Relaxed structures: NbRu3

One point defect at a time was put into NbRu3: Ru-on-Nb antisite; Ru vacancy. The perfect cell has 32 atoms. Its lattice was held, and the atoms relaxed.

NbRu3 (Pm-3m), relaxed in PBE (VASP):
{"group": "Pm-3m", "cell": {"a": 3.892}, "sites": [["Nb", "1a", 0, 0, 0], ["Ru", "3c", 0, 0.5, 0.5]]}

A neutral Ru-on-Nb antisite in NbRu3 (Pm-3m), 32-atom cell, relaxed in PBE (VASP):
{"group": "Pm-3m", "cell": {"a": 7.785}, "sites": [["Nb", "1b", 0.5, 0.5, 0.5], ["Nb", "3c", 0, 0.5, 0.5], ["Nb", "3d", 0, 0, 0.5], ["Ru", "1a", 0, 0, 0], ["Ru", "12i", 0, 0.2449, 0.2449], ["Ru", "12j", 0.2498, 0.2498, 0.5]]}

A neutral Ru vacancy in NbRu3 (Pm-3m), 32-atom cell, relaxed in PBE (VASP):
{"group": "P4/mmm", "cell": {"a": 7.785, "c": 7.785}, "sites": [["Nb", "4j", 0.2464, 0.2464, 0], ["Nb", "4k", 0.2529, 0.2529, 0.5], ["Ru", "1b", 0, 0, 0.5], ["Ru", "1c", 0.5, 0.5, 0], ["Ru", "1d", 0.5, 0.5, 0.5], ["Ru", "2e", 0, 0.5, 0.5], ["Ru", "2f", 0, 0.5, 0], ["Ru", "8s", 0, 0.2473, 0.252], ["Ru", "8t", 0.2503, 0.5, 0.2473]]}
